Relaxed structures: GaAl4P4Sb

One point defect at a time was put into GaAl4P4Sb: P vacancy (site 1 of 4); P vacancy (site 2 of 4). The perfect cell has 30 atoms. Its lattice was held, and the atoms relaxed.

GaAl4P4Sb (Cm), relaxed in r2SCAN (VASP):
{"group": "Cm", "cell": {"a": 6.859, "b": 3.96, "c": 16.405, "beta": 98.01}, "sites": [["Al", "2a", 0.0971, 0.5, 0.7919], ["Al", "2a", 0.1999, 0, 0.5998], ["Al", "2a", 0.4054, 0, 0.216], ["Al", "2a", 0.4942, 0.5, 0.9832], ["Ga", "2a", 0.3028, 0.5, 0.4075], ["P", "2a", 0.0485, 0.5, 0.6458], ["P", "2a", 0.1516, 0, 0.4541], ["P", "2a", 0.2538, 0.5, 0.2614], ["P", "2a", 0.4458, 0.5, 0.8377], ["Sb", "2a", 0.3508, 0, 0.0528]]}

GaAl4P4Sb (Cm), relaxed in PBEsol (VASP):
{"group": "Cm", "cell": {"a": 6.844, "b": 3.951, "c": 16.399, "beta": 98.0}, "sites": [["Al", "2a", 0.0972, 0.5, 0.7915], ["Al", "2a", 0.1999, 0, 0.5996], ["Al", "2a", 0.4055, 0, 0.2166], ["Al", "2a", 0.4943, 0.5, 0.9826], ["Ga", "2a", 0.3025, 0.5, 0.4078], ["P", "2a", 0.0485, 0.5, 0.6454], ["P", "2a", 0.1512, 0, 0.4538], ["P", "2a", 0.2539, 0.5, 0.2619], ["P", "2a", 0.4458, 0.5, 0.8373], ["Sb", "2a", 0.3512, 0, 0.0535]]}

A neutral P vacancy (site 1 of 4) in GaAl4P4Sb (Cm), 30-atom cell, relaxed in r2SCAN (VASP):
29
Lattice="5.9399 -3.4294 0 -5.9399 -3.4294 0 0 2.2863 -16.2452" pbc="T T T"
Al -1.914 -1.203 -15.984
Al 1.914 -1.203 -15.984
Al 0 2.121 -15.983
P 0 -4.588 -13.612
P -1.976 -1.143 -13.616
P 1.976 -1.143 -13.616
Al -3.966 -2.285 -12.836
Al 0 -2.271 -12.832
Al 3.966 -2.285 -12.836
P -3.962 -2.222 -10.461
P 3.962 -2.222 -10.461
P 0 -2.185 -10.449
Al -1.968 -3.356 -9.715
Al 1.968 -3.356 -9.715
Al 0 0.119 -9.602
P -1.981 -3.275 -7.364
P 1.981 -3.275 -7.364
P 0 0.238 -7.183
Ga -2.011 -1.001 -6.595
Ga 2.011 -1.001 -6.595
Ga 0 -4.206 -6.301
P -2.123 -1.323 -4.244
P 2.123 -1.323 -4.244
Al 0 -2.572 -4.019
Al -4.239 -2.508 -3.55
Al 4.239 -2.508 -3.55
Sb 0 -2.413 -1.137
Sb -3.966 -2.383 -0.88
Sb 3.966 -2.383 -0.88

A neutral P vacancy (site 1 of 4) in GaAl4P4Sb (Cm), 30-atom cell, relaxed in PBEsol (VASP):
29
Lattice="5.9267 -3.4218 0 -5.9267 -3.4218 0 0 2.2812 -16.2397" pbc="T T T"
Al -1.903 -1.185 -15.982
Al 1.903 -1.185 -15.982
Al 0 2.14 -15.965
P 0 -4.565 -13.595
P -1.974 -1.131 -13.611
P 1.974 -1.131 -13.611
Al -3.957 -2.273 -12.824
Al 0 -2.253 -12.819
Al 3.957 -2.273 -12.824
P -3.955 -2.217 -10.447
P 0 -2.172 -10.434
P 3.955 -2.217 -10.447
Al -1.963 -3.348 -9.702
Al 1.963 -3.348 -9.702
Al 0 0.12 -9.577
P -1.974 -3.275 -7.349
P 1.974 -3.275 -7.349
P 0 0.229 -7.15
Ga -2.012 -1.008 -6.568
Ga 2.012 -1.008 -6.568
Ga 0 -4.225 -6.301
P -2.154 -1.347 -4.225
P 2.154 -1.347 -4.225
Al 0 -2.585 -4.059
Al -4.346 -2.52 -3.599
Al 4.346 -2.52 -3.599
Sb 0 -2.38 -1.173
Sb -3.957 -2.366 -0.92
Sb 3.957 -2.366 -0.92

A neutral P vacancy (site 2 of 4) in GaAl4P4Sb (Cm), 30-atom cell, relaxed in r2SCAN (VASP):
29
Lattice="5.9399 -3.4294 0 -5.9399 -3.4294 0 0 2.2863 -16.2452" pbc="T T T"
Al 1.98 -1.134 -15.961
Al -0.008 -4.577 -15.943
Al -1.972 -1.147 -15.943
P -0.016 -4.588 -13.568
P -1.964 -1.158 -13.568
P 1.98 -1.134 -13.58
Al -3.96 -2.267 -12.798
Al 0.028 -2.308 -12.79
Al 3.932 -2.308 -12.79
P -3.96 -2.263 -10.412
P 0.042 -2.328 -10.4
P 3.918 -2.328 -10.4
Al -1.982 -3.447 -9.724
Al 0.002 -0.018 -9.724
Al 1.98 -3.464 -9.41
P -1.979 -3.425 -7.38
P -0.001 0.004 -7.38
Ga 0.1 -4.508 -6.776
Ga -2.079 -1.079 -6.776
Ga 1.98 -1.175 -6.716
P 0.03 -4.548 -4.35
P 1.98 -1.159 -4.316
P -2.01 -1.118 -4.35
Al -3.96 -2.278 -3.578
Al -0.017 -2.274 -3.596
Al 3.977 -2.274 -3.596
Sb -3.96 -2.292 -0.873
Sb -0.007 -2.282 -0.897
Sb 3.967 -2.282 -0.897

A neutral P vacancy (site 2 of 4) in GaAl4P4Sb (Cm), 30-atom cell, relaxed in PBEsol (VASP):
29
Lattice="5.9267 -3.4218 0 -5.9267 -3.4218 0 0 2.2812 -16.2397" pbc="T T T"
Al -0.01 -4.568 -15.911
Al -1.965 -1.146 -15.911
Al 1.976 -1.129 -15.932
P 1.976 -1.118 -13.554
P -0.021 -4.575 -13.54
P -1.955 -1.154 -13.54
Al -3.951 -2.247 -12.75
Al 0.036 -2.301 -12.75
Al 3.915 -2.301 -12.75
P 0.059 -2.318 -10.367
P 3.892 -2.318 -10.367
P -3.951 -2.219 -10.368
Al -1.975 -3.425 -9.714
Al -0.001 -0.003 -9.714
Al 1.976 -3.428 -9.274
P -1.973 -3.421 -7.369
P -0.003 0.001 -7.369
Ga 0.124 -4.493 -6.816
Ga 1.976 -1.264 -6.807
Ga -2.099 -1.071 -6.816
P 0.033 -4.543 -4.383
P 1.976 -1.17 -4.377
P -2.009 -1.122 -4.383
Al -3.951 -2.292 -3.622
Al -0.014 -2.272 -3.639
Al 3.966 -2.272 -3.639
Sb -3.951 -2.29 -0.896
Sb -0.008 -2.277 -0.924
Sb 3.959 -2.277 -0.924
